Relaxed structures: CaZn2

In CaZn2, one Zn atom in 24 (6-fold site) was replaced by Mg, Al or Ga. All runs used one cell of 36 atoms, in which the atoms and the lattice relaxed.

CaZn2 (P63/mmc), relaxed in GAM (VASP):
{"group": "P6_3/mmc", "cell": {"a": 5.734, "c": 9.16}, "sites": [["Ca", "4f", "1/3", "2/3", 0.5605], ["Zn", "2a", 0, 0, 0], ["Zn", "6h", 0.1673, 0.3347, 0.25]]}

CaZn2 (P63/mmc), relaxed in HSE06 (our DFT code):
{"group": "P6_3/mmc", "cell": {"a": 5.644, "c": 8.942}, "sites": [["Ca", "4f", "1/3", "2/3", 0.0578], ["Zn", "2a", 0, 0, 0], ["Zn", "6h", 0.1654, 0.3308, 0.75]]}

Mg substituting for Zn (6-fold site) in CaZn2 (P63/mmc), 1 in 24, relaxed in r2SCAN (our DFT code):
{"group": "R-3", "cell": {"a": 9.655, "c": 26.509}, "sites": [["Ca", "18f", 0.0001, 0.6625, 0.0191], ["Ca", "18f", 0.0014, 0.6695, 0.1468], ["Mg", "3a", 0, 0, 0], ["Zn", "3b", 0, 0, 0.5], ["Zn", "6c", 0, 0, 0.167], ["Zn", "6c", 0, 0, 0.3334], ["Zn", "18f", 0, 0.836, 0.2498], ["Zn", "18f", 0.0002, 0.1645, 0.4169], ["Zn", "18f", 0.0003, 0.8308, 0.9147]]}

Mg substituting for Zn (6-fold site) in CaZn2 (P63/mmc), 1 in 24, relaxed in PBEsol (our DFT code):
{"group": "R-3", "cell": {"a": 9.57, "c": 26.297}, "sites": [["Ca", "18f", 0, 0.3376, 0.0193], ["Ca", "18f", 0.0013, 0.3361, 0.8134], ["Mg", "3a", 0, 0, 0], ["Zn", "3b", 0, 0, 0.5], ["Zn", "6c", 0, 0, 0.1671], ["Zn", "6c", 0, 0, 0.3334], ["Zn", "18f", 0.0001, 0.165, 0.2499], ["Zn", "18f", 0.0002, 0.8349, 0.4169], ["Zn", "18f", 0.0002, 0.1699, 0.9146]]}

Mg substituting for Zn (6-fold site) in CaZn2 (P63/mmc), 1 in 24, relaxed in GAM (VASP):
{"group": "R-3", "cell": {"a": 9.965, "c": 27.611}, "sites": [["Ca", "18f", 0.0001, 0.3358, 0.0203], ["Ca", "18f", 0.0003, 0.3342, 0.8129], ["Mg", "3a", 0, 0, 0], ["Zn", "3b", 0, 0, 0.5], ["Zn", "6c", 0, 0, 0.1671], ["Zn", "6c", 0, 0, 0.3333], ["Zn", "18f", 0, 0.1672, 0.25], ["Zn", "18f", 0.0001, 0.1694, 0.9153], ["Zn", "18f", 0.0002, 0.8329, 0.4167]]}

Mg substituting for Zn (6-fold site) in CaZn2 (P63/mmc), 1 in 24, relaxed in HSE06 (our DFT code):
{"group": "R-3", "cell": {"a": 9.826, "c": 26.992}, "sites": [["Ca", "18f", 0.0002, 0.3371, 0.0193], ["Ca", "18f", 0.0013, 0.3319, 0.1467], ["Mg", "3a", 0, 0, 0], ["Zn", "3b", 0, 0, 0.5], ["Zn", "6c", 0, 0, 0.167], ["Zn", "6c", 0, 0, 0.3333], ["Zn", "18f", 0, 0.17, 0.9149], ["Zn", "18f", 0.0004, 0.8348, 0.4169], ["Zn", "18f", 0.0005, 0.1654, 0.2499]]}

Al substituting for Zn (6-fold site) in CaZn2 (P63/mmc), 1 in 24, relaxed in r2SCAN (our DFT code):
{"group": "R-3", "cell": {"a": 9.627, "c": 26.306}, "sites": [["Al", "3a", 0, 0, 0], ["Ca", "18f", 0.0001, 0.3343, 0.0193], ["Ca", "18f", 0.0001, 0.3337, 0.1477], ["Zn", "3b", 0, 0, 0.5], ["Zn", "6c", 0, 0, 0.1661], ["Zn", "6c", 0, 0, 0.3334], ["Zn", "18f", 0, 0.8358, 0.4167], ["Zn", "18f", 0.0003, 0.836, 0.7501], ["Zn", "18f", 0.0003, 0.1674, 0.9162]]}

Al substituting for Zn (6-fold site) in CaZn2 (P63/mmc), 1 in 24, relaxed in PBEsol (our DFT code):
{"group": "R-3", "cell": {"a": 9.543, "c": 26.108}, "sites": [["Al", "3a", 0, 0, 0], ["Ca", "18f", 0.0001, 0.6658, 0.0193], ["Ca", "18f", 0.0001, 0.667, 0.4809], ["Zn", "3b", 0, 0, 0.5], ["Zn", "6c", 0, 0, 0.1662], ["Zn", "6c", 0, 0, 0.3334], ["Zn", "18f", 0.0001, 0.1649, 0.7502], ["Zn", "18f", 0.0001, 0.165, 0.4167], ["Zn", "18f", 0.0003, 0.8322, 0.9162]]}

Al substituting for Zn (6-fold site) in CaZn2 (P63/mmc), 1 in 24, relaxed in GAM (VASP):
{"group": "R-3", "cell": {"a": 9.905, "c": 27.418}, "sites": [["Al", "3a", 0, 0, 0], ["Ca", "18f", 0.0001, 0.3316, 0.0201], ["Ca", "18f", 0.0004, 0.6662, 0.8532], ["Zn", "3b", 0, 0, 0.5], ["Zn", "6c", 0, 0, 0.1659], ["Zn", "6c", 0, 0, 0.3333], ["Zn", "18f", 0.0001, 0.1675, 0.9177], ["Zn", "18f", 0.0002, 0.1674, 0.5834], ["Zn", "18f", 0.0002, 0.8329, 0.7501]]}

Al substituting for Zn (6-fold site) in CaZn2 (P63/mmc), 1 in 24, relaxed in HSE06 (our DFT code):
{"group": "R-3", "cell": {"a": 9.788, "c": 26.814}, "sites": [["Al", "3a", 0, 0, 0], ["Ca", "18f", 0, 0.6665, 0.9806], ["Ca", "18f", 0.0003, 0.6658, 0.8524], ["Zn", "3b", 0, 0, 0.5], ["Zn", "6c", 0, 0, 0.1661], ["Zn", "6c", 0, 0, 0.3334], ["Zn", "18f", 0.0001, 0.1652, 0.5833], ["Zn", "18f", 0.0004, 0.1678, 0.9162], ["Zn", "18f", 0.0004, 0.8351, 0.7501]]}

Ga substituting for Zn (6-fold site) in CaZn2 (P63/mmc), 1 in 24, relaxed in r2SCAN (our DFT code):
{"group": "R-3", "cell": {"a": 9.613, "c": 26.293}, "sites": [["Ca", "18f", 0, 0.3328, 0.0193], ["Ca", "18f", 0, 0.3343, 0.1478], ["Ga", "3a", 0, 0, 0], ["Zn", "3b", 0, 0, 0.5], ["Zn", "6c", 0, 0, 0.1663], ["Zn", "6c", 0, 0, 0.3334], ["Zn", "18f", 0.0003, 0.1672, 0.9158], ["Zn", "18f", 0.0003, 0.1646, 0.5834], ["Zn", "18f", 0.0006, 0.8358, 0.75]]}

Ga substituting for Zn (6-fold site) in CaZn2 (P63/mmc), 1 in 24, relaxed in PBEsol (our DFT code):
{"group": "R-3", "cell": {"a": 9.53, "c": 26.094}, "sites": [["Ca", "18f", 0, 0.6672, 0.0193], ["Ca", "18f", 0.0001, 0.6659, 0.1477], ["Ga", "3a", 0, 0, 0], ["Zn", "3b", 0, 0, 0.5], ["Zn", "6c", 0, 0, 0.1663], ["Zn", "6c", 0, 0, 0.3333], ["Zn", "18f", 0.0002, 0.835, 0.5834], ["Zn", "18f", 0.0002, 0.8325, 0.9159], ["Zn", "18f", 0.0004, 0.1653, 0.75]]}

Ga substituting for Zn (6-fold site) in CaZn2 (P63/mmc), 1 in 24, relaxed in GAM (VASP):
{"group": "R-3", "cell": {"a": 9.915, "c": 27.497}, "sites": [["Ca", "18f", 0.0001, 0.3324, 0.0201], ["Ca", "18f", 0.0001, 0.6661, 0.8534], ["Ga", "3a", 0, 0, 0], ["Zn", "3b", 0, 0, 0.5], ["Zn", "6c", 0, 0, 0.1665], ["Zn", "6c", 0, 0, 0.3333], ["Zn", "18f", 0, 0.1672, 0.5834], ["Zn", "18f", 0.0001, 0.1681, 0.9163], ["Zn", "18f", 0.0001, 0.8329, 0.75]]}

Ga substituting for Zn (6-fold site) in CaZn2 (P63/mmc), 1 in 24, relaxed in HSE06 (our DFT code):
{"group": "R-3", "cell": {"a": 9.778, "c": 26.8}, "sites": [["Ca", "18f", 0, 0.6676, 0.0194], ["Ca", "18f", 0.0003, 0.335, 0.8523], ["Ga", "3a", 0, 0, 0], ["Zn", "3b", 0, 0, 0.5], ["Zn", "6c", 0, 0, 0.1663], ["Zn", "6c", 0, 0, 0.3334], ["Zn", "18f", 0.0004, 0.8329, 0.9159], ["Zn", "18f", 0.0005, 0.8348, 0.5834], ["Zn", "18f", 0.0009, 0.1659, 0.7499]]}
